Relaxed structures: FeAl6

In FeAl6, one Al atom in 24 (site 2 of 3) was replaced by Sc or Hf. All runs used one cell of 28 atoms, in which the atoms and the lattice relaxed.

FeAl6 (Cmcm), relaxed in r2SCAN+SOC:
{"group": "Cmcm", "cell": {"a": 7.373, "b": 6.41, "c": 8.688}, "sites": [["Al", "8e", 0.1766, 0, 0], ["Al", "8f", 0, 0.3524, 0.0983], ["Al", "8g", 0.1818, 0.2911, 0.75], ["Fe", "4c", 0, 0.039, 0.25]]}

FeAl6 (Cmcm), relaxed in HSEsol:
{"group": "Cmcm", "cell": {"a": 7.331, "b": 6.377, "c": 8.663}, "sites": [["Al", "8e", 0.1758, 0, 0], ["Al", "8f", 0, 0.3532, 0.0991], ["Al", "8g", 0.1819, 0.2878, 0.75], ["Fe", "4c", 0, 0.0425, 0.25]]}

Sc substituting for Al (site 2 of 3) in FeAl6 (Cmcm), 1 in 24, relaxed in r2SCAN:
28
Lattice="0 6.4948 -0.0809 -7.4254 0 0 3.7127 3.1369 8.6191" pbc="T T T"
Al -5.056 3.09 -0.006
Al -2.369 3.09 -0.006
Sc -3.713 5.408 0.584
Al 0 2.305 0.895
Al -6.065 4.571 2.112
Al -1.361 4.571 2.112
Fe 0 6.71 2.095
Al -5.044 1.259 2.173
Al -2.382 1.259 2.173
Fe -3.713 3.39 2.184
Al -3.713 5.472 3.413
Al 0 2.216 3.496
Al -5.018 3.155 4.306
Al -2.408 3.155 4.306
Al -1.309 6.491 4.268
Al 1.309 6.491 4.268
Al 0 4.244 4.996
Al -3.713 7.378 5.16
Fe -3.713 2.954 6.444
Al -2.373 5.097 6.361
Al 2.373 5.097 6.361
Fe 0 6.198 6.446
Al -1.378 8.319 6.454
Al 1.378 8.319 6.454
Al 0 4.1 7.614
Al -3.713 7.449 7.823
Al -2.421 3.28 8.566
Al 2.421 3.28 8.566

Sc substituting for Al (site 2 of 3) in FeAl6 (Cmcm), 1 in 24, relaxed in PBEsol:
28
Lattice="0 6.4989 -0.078 -7.4311 0 0 3.7155 3.1428 8.6328" pbc="T T T"
Al -5.058 3.111 -0.003
Al -2.373 3.111 -0.003
Sc -3.716 5.417 0.593
Al 0 2.305 0.887
Al -6.07 4.591 2.106
Al -1.362 4.591 2.106
Fe 0 6.725 2.105
Al -5.045 1.264 2.169
Al -2.386 1.264 2.169
Fe -3.716 3.398 2.189
Al -3.716 5.489 3.403
Al 0 2.229 3.497
Al -5.022 3.17 4.312
Al -2.409 3.17 4.312
Al -1.308 6.49 4.278
Al 1.308 6.49 4.278
Al 0 4.237 5.029
Al -3.716 7.387 5.152
Al -2.377 5.094 6.386
Al 2.377 5.094 6.386
Fe -3.716 2.951 6.458
Fe 0 6.2 6.463
Al -1.372 8.326 6.468
Al 1.372 8.326 6.468
Al 0 4.109 7.653
Al -3.716 7.431 7.803
Al -2.424 3.256 8.59
Al 2.424 3.256 8.59

Sc substituting for Al (site 2 of 3) in FeAl6 (Cmcm), 1 in 24, relaxed in r2SCAN+SOC:
28
Lattice="0 6.4963 -0.081 -7.4236 0 0 3.7118 3.1374 8.6181" pbc="T T T"
Al -5.055 3.09 -0.006
Al -2.369 3.09 -0.006
Sc -3.712 5.409 0.583
Al 0 2.305 0.894
Al -6.064 4.572 2.111
Al -1.36 4.572 2.111
Fe 0 6.712 2.093
Al -5.043 1.26 2.173
Al -2.381 1.26 2.173
Fe -3.712 3.391 2.183
Al -3.712 5.473 3.414
Al 0 2.215 3.497
Al -5.017 3.156 4.306
Al -2.407 3.156 4.306
Al -1.309 6.492 4.267
Al 1.309 6.492 4.267
Al 0 4.245 4.994
Al -3.712 7.38 5.159
Fe -3.712 2.955 6.444
Al -2.373 5.098 6.36
Al 2.373 5.098 6.36
Fe 0 6.199 6.445
Al -1.377 8.321 6.454
Al 1.377 8.321 6.454
Al 0 4.101 7.613
Al -3.712 7.452 7.824
Al -2.421 3.281 8.565
Al 2.421 3.281 8.565

Sc substituting for Al (site 2 of 3) in FeAl6 (Cmcm), 1 in 24, relaxed in HSE06:
28
Lattice="0 6.4921 -0.087 -7.4196 0 0 3.7098 3.1277 8.6359" pbc="T T T"
Al -5.053 3.103 -0.011
Al -2.367 3.103 -0.011
Sc -3.71 5.407 0.592
Al 0 2.302 0.896
Al -6.062 4.597 2.098
Al -1.357 4.597 2.098
Fe 0 6.732 2.104
Al -5.042 1.275 2.174
Al -2.378 1.275 2.174
Fe -3.71 3.413 2.187
Al -3.71 5.482 3.402
Al 0 2.215 3.5
Al -5.01 3.163 4.311
Al -2.41 3.163 4.311
Al -1.302 6.473 4.273
Al 1.302 6.473 4.273
Al 0 4.223 5.026
Al -3.71 7.372 5.156
Al -2.371 5.071 6.382
Al 2.371 5.071 6.382
Fe -3.71 2.926 6.458
Fe 0 6.165 6.457
Al -1.374 8.292 6.464
Al 1.374 8.292 6.464
Al 0 4.09 7.64
Al -3.71 7.415 7.795
Al -2.425 3.248 8.589
Al 2.425 3.248 8.589

Sc substituting for Al (site 2 of 3) in FeAl6 (Cmcm), 1 in 24, relaxed in HSEsol:
28
Lattice="0 6.4568 -0.0819 -7.3875 0 0 3.6937 3.1166 8.5828" pbc="T T T"
Al -5.027 3.092 -0.009
Al -2.36 3.092 -0.009
Sc -3.694 5.378 0.592
Al 0 2.286 0.885
Al -6.035 4.574 2.088
Al -1.352 4.574 2.088
Fe 0 6.698 2.094
Al -5.019 1.27 2.157
Al -2.369 1.27 2.157
Fe -3.694 3.396 2.175
Al -3.694 5.453 3.383
Al 0 2.209 3.476
Al -4.987 3.149 4.286
Al -2.401 3.149 4.286
Al -1.295 6.443 4.25
Al 1.295 6.443 4.25
Al 0 4.204 5
Al -3.694 7.339 5.125
Al -2.361 5.046 6.348
Al 2.361 5.046 6.348
Fe -3.694 2.914 6.421
Fe 0 6.138 6.421
Al -1.366 8.253 6.427
Al 1.366 8.253 6.427
Al 0 4.076 7.602
Al -3.694 7.377 7.748
Al -2.415 3.227 8.539
Al 2.415 3.227 8.539

Hf substituting for Al (site 2 of 3) in FeAl6 (Cmcm), 1 in 24, relaxed in r2SCAN:
28
Lattice="0 6.4818 -0.0699 -7.4616 0 0 3.7308 3.1453 8.5967" pbc="T T T"
Al -5.082 3.087 -0.003
Al -2.379 3.087 -0.003
Hf -3.731 5.407 0.589
Al 0 2.299 0.885
Al -5.061 1.239 2.149
Al -2.4 1.239 2.149
Al -6.096 4.596 2.111
Al -1.366 4.596 2.111
Fe 0 6.724 2.113
Fe -3.731 3.389 2.184
Al -3.731 5.465 3.422
Al 0 2.244 3.481
Al -5.042 3.158 4.301
Al -2.42 3.158 4.301
Al -1.313 6.504 4.271
Al 1.313 6.504 4.271
Al 0 4.258 4.977
Al -3.731 7.384 5.131
Fe -3.731 2.944 6.448
Al -2.388 5.095 6.355
Al 2.388 5.095 6.355
Fe 0 6.202 6.435
Al -1.383 8.317 6.463
Al 1.383 8.317 6.463
Al 0 4.121 7.595
Al -3.731 7.391 7.762
Al -2.44 3.24 8.564
Al 2.44 3.24 8.564

Hf substituting for Al (site 2 of 3) in FeAl6 (Cmcm), 1 in 24, relaxed in PBEsol:
28
Lattice="0 6.4873 -0.0686 -7.465 0 0 3.7325 3.1499 8.6152" pbc="T T T"
Al -5.083 3.109 -0.002
Al -2.382 3.109 -0.002
Hf -3.733 5.421 0.601
Al 0 2.302 0.881
Al -5.061 1.243 2.145
Al -2.404 1.243 2.145
Al -6.098 4.612 2.11
Al -1.367 4.612 2.11
Fe 0 6.736 2.121
Fe -3.733 3.393 2.191
Al -3.733 5.478 3.415
Al 0 2.254 3.482
Al -5.044 3.169 4.309
Al -2.421 3.169 4.309
Al -1.312 6.504 4.282
Al 1.312 6.504 4.282
Al 0 4.249 5.011
Al -3.733 7.391 5.13
Al -2.391 5.091 6.379
Al 2.391 5.091 6.379
Fe -3.733 2.94 6.462
Fe 0 6.204 6.451
Al -1.376 8.325 6.48
Al 1.376 8.325 6.48
Al 0 4.131 7.635
Al -3.733 7.381 7.754
Al -2.442 3.224 8.59
Al 2.442 3.224 8.59

Hf substituting for Al (site 2 of 3) in FeAl6 (Cmcm), 1 in 24, relaxed in r2SCAN+SOC:
28
Lattice="0 6.4801 -0.0694 -7.4626 0 0 3.7313 3.1451 8.5966" pbc="T T T"
Al -5.083 3.088 -0.003
Al -2.38 3.088 -0.003
Hf -3.731 5.406 0.59
Al 0 2.298 0.885
Al -5.062 1.238 2.147
Al -2.401 1.238 2.147
Al -6.096 4.596 2.111
Al -1.366 4.596 2.111
Fe 0 6.722 2.114
Fe -3.731 3.389 2.183
Al -3.731 5.464 3.421
Al 0 2.244 3.48
Al -5.042 3.157 4.301
Al -2.42 3.157 4.301
Al -1.313 6.503 4.272
Al 1.313 6.503 4.272
Al 0 4.256 4.978
Al -3.731 7.382 5.132
Fe -3.731 2.943 6.448
Al -2.388 5.094 6.356
Al 2.388 5.094 6.356
Fe 0 6.2 6.435
Al -1.383 8.315 6.464
Al 1.383 8.315 6.464
Al 0 4.121 7.597
Al -3.731 7.389 7.762
Al -2.44 3.238 8.565
Al 2.44 3.238 8.565

Hf substituting for Al (site 2 of 3) in FeAl6 (Cmcm), 1 in 24, relaxed in HSE06:
28
Lattice="0 6.484 -0.0744 -7.4629 0 0 3.7314 3.1405 8.6108" pbc="T T T"
Al -5.078 3.099 -0.009
Al -2.384 3.099 -0.009
Hf -3.731 5.413 0.594
Al 0 2.3 0.885
Al -5.063 1.255 2.149
Al -2.399 1.255 2.149
Al -6.1 4.626 2.103
Al -1.363 4.626 2.103
Fe 0 6.754 2.123
Fe -3.731 3.411 2.189
Al -3.731 5.474 3.415
Al 0 2.25 3.482
Al -5.036 3.163 4.306
Al -2.426 3.163 4.306
Al -1.308 6.498 4.276
Al 1.308 6.498 4.276
Al 0 4.247 4.992
Al -3.731 7.382 5.132
Al -2.39 5.072 6.371
Al 2.39 5.072 6.371
Fe 0 6.175 6.438
Fe -3.731 2.911 6.462
Al -1.382 8.295 6.476
Al 1.382 8.295 6.476
Al 0 4.119 7.609
Al -3.731 7.369 7.747
Al -2.447 3.219 8.585
Al 2.447 3.219 8.585

Hf substituting for Al (site 2 of 3) in FeAl6 (Cmcm), 1 in 24, relaxed in HSEsol:
28
Lattice="0 6.4479 -0.0705 -7.4268 0 0 3.7134 3.1276 8.5607" pbc="T T T"
Al -5.051 3.087 -0.007
Al -2.376 3.087 -0.007
Hf -3.713 5.384 0.596
Al 0 2.284 0.875
Al -5.038 1.248 2.135
Al -2.388 1.248 2.135
Al -6.07 4.6 2.094
Al -1.357 4.6 2.094
Fe 0 6.716 2.111
Fe -3.713 3.392 2.176
Al -3.713 5.443 3.398
Al 0 2.239 3.459
Al -5.011 3.147 4.282
Al -2.416 3.147 4.282
Al -1.3 6.464 4.254
Al 1.3 6.464 4.254
Al 0 4.226 4.967
Al -3.713 7.345 5.105
Al -2.378 5.047 6.338
Al 2.378 5.047 6.338
Fe -3.713 2.9 6.425
Fe 0 6.145 6.404
Al -1.373 8.254 6.44
Al 1.373 8.254 6.44
Al 0 4.101 7.572
Al -3.713 7.335 7.706
Al -2.436 3.202 8.536
Al 2.436 3.202 8.536
